Relaxed structures: ZrCuInBi

Biaxial strain was applied to ZrCuInBi in the (001) plane. Positive strain is tensile. Indices refer to the conventional cell of the ordered crystal (P4/nmm). The atoms and the rest of the lattice relaxed, so that the only stress is the imposed one.

ZrCuInBi (P4/nmm), -2% biaxial strain in the (001) plane, relaxed in PBE (Quantum ESPRESSO) (doubtful):
{"group": "P4/nmm", "origin": 2, "cell": {"a": 4.089, "c": 10.022}, "sites": [["Bi", "2c", 0.25, 0.25, 0.1881], ["Cu", "2a", 0.25, 0.75, 0], ["In", "2b", 0.25, 0.75, 0.5], ["Zr", "2c", 0.25, 0.25, 0.7421]]}

ZrCuInBi (P4/nmm), -1% biaxial strain in the (001) plane, relaxed in PBE (Quantum ESPRESSO) (doubtful):
{"group": "P4/nmm", "origin": 2, "cell": {"a": 4.131, "c": 9.926}, "sites": [["Bi", "2c", 0.25, 0.25, 0.188], ["Cu", "2a", 0.25, 0.75, 0], ["In", "2b", 0.25, 0.75, 0.5], ["Zr", "2c", 0.25, 0.25, 0.7437]]}

ZrCuInBi (P4/nmm), +1% biaxial strain in the (001) plane, relaxed in PBE (Quantum ESPRESSO) (doubtful):
{"group": "P4/nmm", "origin": 2, "cell": {"a": 4.215, "c": 9.706}, "sites": [["Bi", "2c", 0.25, 0.25, 0.1879], ["Cu", "2a", 0.25, 0.75, 0], ["In", "2b", 0.25, 0.75, 0.5], ["Zr", "2c", 0.25, 0.25, 0.7478]]}

ZrCuInBi (P4/nmm), +2% biaxial strain in the (001) plane, relaxed in PBE (Quantum ESPRESSO) (doubtful):
{"group": "P4/nmm", "origin": 2, "cell": {"a": 4.256, "c": 9.604}, "sites": [["Bi", "2c", 0.25, 0.25, 0.1878], ["Cu", "2a", 0.25, 0.75, 0], ["In", "2b", 0.25, 0.75, 0.5], ["Zr", "2c", 0.25, 0.25, 0.7499]]}

ZrCuInBi (P4/nmm), +2% biaxial strain in the (001) plane, other dimensions held, relaxed in PBE (Quantum ESPRESSO) (doubtful):
{"group": "P4/nmm", "origin": 2, "cell": {"a": 4.256, "c": 9.806}, "sites": [["Bi", "2c", 0.25, 0.25, 0.187], ["Cu", "2a", 0.25, 0.75, 0], ["In", "2b", 0.25, 0.75, 0.5], ["Zr", "2c", 0.25, 0.25, 0.7476]]}
